Sc3RbCu2O6 (C2/m)

Sc3RbCu2O6 was derived from ScCuO2 (R-3m) by replacing 33.3% of the Cu by Rb in an ordered pattern.

How was it computed?
VASP relaxed the cell in HSE06, with PBE PAW potentials (O, Sc_sv, Cu, Rb_sv), a 520 eV cutoff, Gaussian smearing of 0.02 eV, 25% exact exchange screened at 0.2 1/Å, and energies, forces and stresses corrected to twice the k-points along each axis by r2SCAN's change. A copy was also relaxed with r2SCAN (VASP) and LDA+U (GPAW; U = 5.0 eV on Cu 3d).

Computing times, on virtual CPUs of a shared Intel Xeon server
Method | k-points | One run
HSE06 (VASP) | 2×2×2 | not given
r2SCAN (VASP) | 5×5×5 | not given
LDA+U (GPAW) | 5×5×5 | 4.5 min on 8 CPUs
rSCAN (Quantum ESPRESSO) | 5×5×5 | not given
CAM-B3LYP (VASP) | 3×3×3 | not given
One run is the wall time to compute the 12-atom cell from scratch, at fixed geometry with those k-points, plus any analysis of its bands, orbitals and charges, which differs between methods. Semilocal runs correct the energies, forces and stresses of HSE06 (VASP) for a coarse k-mesh, and a single run's time leaves them out.

A machine-learned potential finds that this structure, once disturbed, distorts and gains at least 24 meV per atom. Optical values are for the mean permittivity over polarisations, from direct transitions, broadened by 0.1 eV or more, and lack excitons, local fields and phonons. They have a k-mesh of their own (8×8×8), which can leave them a few per cent off. For HSE06 they come from its own bands, often on a coarser mesh. The onset of absorption is not the band gap. In tests on known crystals, it was typically 23% too low in PBEsol and 8% too low in r2SCAN, but 9% too high with the hybrid HSE06. The HSE06 k-mesh is coarse, which can put its gap about 0.1 eV off.

Where are the atoms?
Monoclinic, C2/m (No. 12), with a = 5.709 Å, b = 9.633 Å, c = 6.374 Å, β = 104.2°
O 4i (0.146, 0, 0.384), 8j (0.103, 0.326, 0.306)
Sc 2d (0, 1/2, 1/2), 4h (0, 0.167, 1/2)
Rb 2a (0, 0, 0)
Cu 4g (0, 0.329, 0)

What does the calculation predict?
Band gap (eV): HSE06 gives 3.84, r2SCAN gives 2.65, LDA+U gives 2.76
Formation energy (eV/atom): HSE06 gives −2.526, r2SCAN gives −2.596
Volume per atom (Å³): HSE06 gives 14.16, r2SCAN gives 14.14, LDA+U gives 13.32
Onset of strong absorption (10 per μm), in eV: HSE06 gives 4.79, r2SCAN gives 3.56

In HSE06 the gap is direct in this ordered cell; the valence edge is mainly Cu d. CAM-B3LYP typically makes a semiconductor's gap 2.5 eV too wide. The hybrid CAM-B3LYP in the program VASP disagrees on the band gap, giving 7.13 eV. mBJ in the program VASP has no result, as it failed a test of convergence.

What is known of its stability?
At 0 K, PBEsol in the program VASP finds it unstable, with imaginary vibration at the zone centre (down to 70i cm⁻¹).